Relaxed structures: GaAl2Sb3

Films of GaAl2Sb3 with (11-20) faces were cut to different thicknesses. Each has the bulk's composition, and bare surfaces. Indices refer to the conventional cell of the ordered crystal (P3m1). On the cubic axes of the simpler crystal in which Al and Ga aren't told apart, (11-20) is of the type {110}. The in-plane lattice was held at the bulk's, and all atoms relaxed.

The (11-20) surface of GaAl2Sb3 (P3m1), 4.3 Å film, relaxed in PBEsol:
12
Lattice="10.6278 0 0 0 7.5261 0 0 0 15.1706" pbc="T T F"
Sb 9.593 1.479 6.203
Sb 2.524 3.963 6.228
Sb 6.05 6.461 6.204
Al 7.232 1.028 7.333
Al 0.145 3.569 7.342
Ga 3.682 6.077 7.3
Al 7.232 4.791 7.838
Al 0.145 7.333 7.828
Ga 3.682 2.314 7.871
Sb 2.524 0.2 8.943
Sb 6.05 2.698 8.967
Sb 9.593 5.242 8.968

The (11-20) surface of GaAl2Sb3 (P3m1), 6.5 Å film, relaxed in PBEsol:
18
Lattice="10.6278 0 0 0 7.5261 0 0 0 17.3412" pbc="T T F"
Sb 9.764 1.219 6.229
Sb 2.694 3.73 6.25
Sb 6.21 6.247 6.235
Al 7.234 1.046 6.989
Al 0.15 3.548 6.976
Ga 3.683 6.072 6.957
Sb 2.509 0.196 8.671
Al 10.436 0.279 8.671
Ga 3.351 2.75 8.671
Sb 6.046 2.731 8.671
Sb 9.599 5.232 8.671
Al 6.896 5.299 8.671
Al 7.234 1.046 10.352
Al 0.15 3.548 10.365
Ga 3.683 6.072 10.384
Sb 9.764 1.219 11.112
Sb 2.694 3.73 11.092
Sb 6.21 6.247 11.106

The (11-20) surface of GaAl2Sb3 (P3m1), 8.7 Å film, relaxed in PBEsol:
24
Lattice="10.6278 0 0 0 7.5261 0 0 0 19.5117" pbc="T T F"
Sb 9.759 1.229 6.185
Sb 2.701 3.728 6.232
Sb 6.203 6.253 6.188
Al 7.279 0.976 7.094
Al 0.201 3.481 7.088
Ga 3.725 6.016 7.057
Al 10.511 0.169 8.52
Al 6.965 5.187 8.519
Ga 3.438 2.642 8.555
Sb 2.558 0.13 8.745
Sb 9.643 5.163 8.747
Sb 6.098 2.657 8.756
Sb 9.643 1.4 10.765
Sb 2.558 3.893 10.766
Sb 6.098 6.42 10.756
Al 6.965 1.424 10.992
Al 10.511 3.932 10.992
Ga 3.438 6.405 10.957
Al 7.279 4.739 12.418
Al 0.201 7.244 12.424
Ga 3.725 2.253 12.455
Sb 6.203 2.49 13.324
Sb 9.759 4.992 13.326
Sb 2.701 7.491 13.279

The (11-20) surface of GaAl2Sb3 (P3m1), 10.9 Å film, relaxed in PBEsol:
30
Lattice="10.6278 0 0 0 7.5261 0 0 0 21.6823" pbc="T T F"
Sb 9.796 1.183 6.222
Sb 6.235 6.207 6.224
Sb 2.732 3.691 6.265
Ga 3.745 5.994 7.039
Al 7.298 0.953 7.062
Al 0.218 3.46 7.057
Al 10.53 0.15 8.579
Ga 3.441 2.632 8.612
Al 6.971 5.166 8.58
Sb 2.572 0.12 8.695
Sb 6.1 2.643 8.679
Sb 9.645 5.154 8.672
Sb 9.687 1.337 10.841
Al 7.006 1.364 10.841
Sb 2.596 3.844 10.841
Al 10.544 3.873 10.841
Ga 3.479 6.358 10.841
Sb 6.138 6.357 10.841
Sb 2.572 0.12 12.988
Sb 6.1 2.643 13.003
Sb 9.645 5.154 13.01
Al 10.53 0.15 13.104
Ga 3.441 2.632 13.07
Al 6.971 5.166 13.102
Al 7.298 0.953 14.62
Al 0.218 3.46 14.625
Ga 3.745 5.994 14.644
Sb 2.732 3.691 15.417
Sb 9.796 1.183 15.46
Sb 6.235 6.207 15.458
